Computed properties of TiMoSi2 (Pmmm)

TiMoSi2 was derived from TiVSi2 (Pmm2; itself made from TiSi by substitution) by replacing V by Mo.

How was it computed?
Structure relaxed by LDA in the program VASP. Relaxed separately: the machine-learned potential PET-MAD-S 1.6, SCAN (VASP) and PW91 (Quantum ESPRESSO).

Computing times, on virtual CPUs of a shared server
Method | k-points | One run
LDA (VASP) | 12×11×10 | not given
PW91 (Quantum ESPRESSO) | 12×11×10 | 1.8 min on 4 CPUs
SCAN (VASP) | 12×11×10 | not given
PET-MAD-S 1.6 | n/a | under 1 s on 1 CPU
One run is the wall time to compute the 4-atom cell from scratch, at fixed geometry with those k-points, plus any analysis of its bands, orbitals and charges, which differs between methods.

A machine-learned potential finds that this structure, once disturbed, distorts and gains at least 125 meV per atom. The density of states is a broadened average over interpolated bands, and can be 20% or more from the value at the Fermi level itself. The Fermi velocity is from interpolated bands, which at times puts it 10 to 20% too low.

What does the calculation predict?
Property | LDA | PET-MAD-S 1.6 | SCAN | PW91
Formation energy (eV/atom) | −0.424 | −0.305 | −0.334 | −0.317
Volume per atom (Å³) | 13.81 | 14.19 | 14.21 | 14.50
Bulk modulus (GPa) | 186 | 151 | n/a | n/a
Density of states at E_F (states/eV per atom) | 0.52 | n/a | 0.44 | 0.55
Shear modulus (GPa) | 86 | 54 | n/a | n/a
Debye temperature from elasticity (K) | 525 | 418 | n/a | n/a
Highest phonon at Γ (cm⁻¹) | 436 | 418 | n/a | n/a
Mean Fermi velocity (10⁵ m/s) | 5.0 | n/a | 5.6 | 4.8

It has no band gap in LDA, and the states at the Fermi level are mainly Mo d and Ti d.

What is known of its stability?
At 0 K, LDA finds it unstable, with imaginary vibration at the zone centre (down to 109i cm⁻¹).

Where are the atoms?
The crystal is orthorhombic (Pmmm). Its primitive cell in POSCAR format:
TiMoSi2
1.0
3.233 0 0
0 3.907 0
0 0 4.3726
Si Ti Mo
2 1 1
Direct
0 0.5 0.5508
0.5 0.5 0.0508
0.5 0 0.5508
0 0 0.0508